Relaxed structures: Si3P4

Hydrostatic pressure was applied to Si3P4. The atoms and the lattice relaxed at each pressure.

Si3P4 (P63/m), at 0.5 GPa, relaxed in PBE (VASP):
{"group": "P6_3/m", "cell": {"a": 9.762, "c": 3.67}, "sites": [["P", "2d", "1/3", "2/3", 0.75], ["P", "6h", 0.0259, 0.37, 0.25], ["Si", "6h", 0.1741, 0.4029, 0.75]]}

Si3P4 (P63/m), at 1 GPa, relaxed in PBE (VASP):
{"group": "P6_3/m", "cell": {"a": 9.74, "c": 3.663}, "sites": [["P", "2d", "1/3", "2/3", 0.75], ["P", "6h", 0.0256, 0.3701, 0.25], ["Si", "6h", 0.1738, 0.4027, 0.75]]}

Si3P4 (P63/m), at 1.5 GPa, relaxed in PBE (VASP):
{"group": "P6_3/m", "cell": {"a": 9.718, "c": 3.657}, "sites": [["P", "2d", "1/3", "2/3", 0.75], ["P", "6h", 0.0253, 0.3701, 0.25], ["Si", "6h", 0.1734, 0.4025, 0.75]]}

Si3P4 (P63/m), at 2 GPa, relaxed in PBE (VASP):
{"group": "P6_3/m", "cell": {"a": 9.697, "c": 3.65}, "sites": [["P", "2d", "1/3", "2/3", 0.75], ["P", "6h", 0.0251, 0.3702, 0.25], ["Si", "6h", 0.1731, 0.4023, 0.75]]}
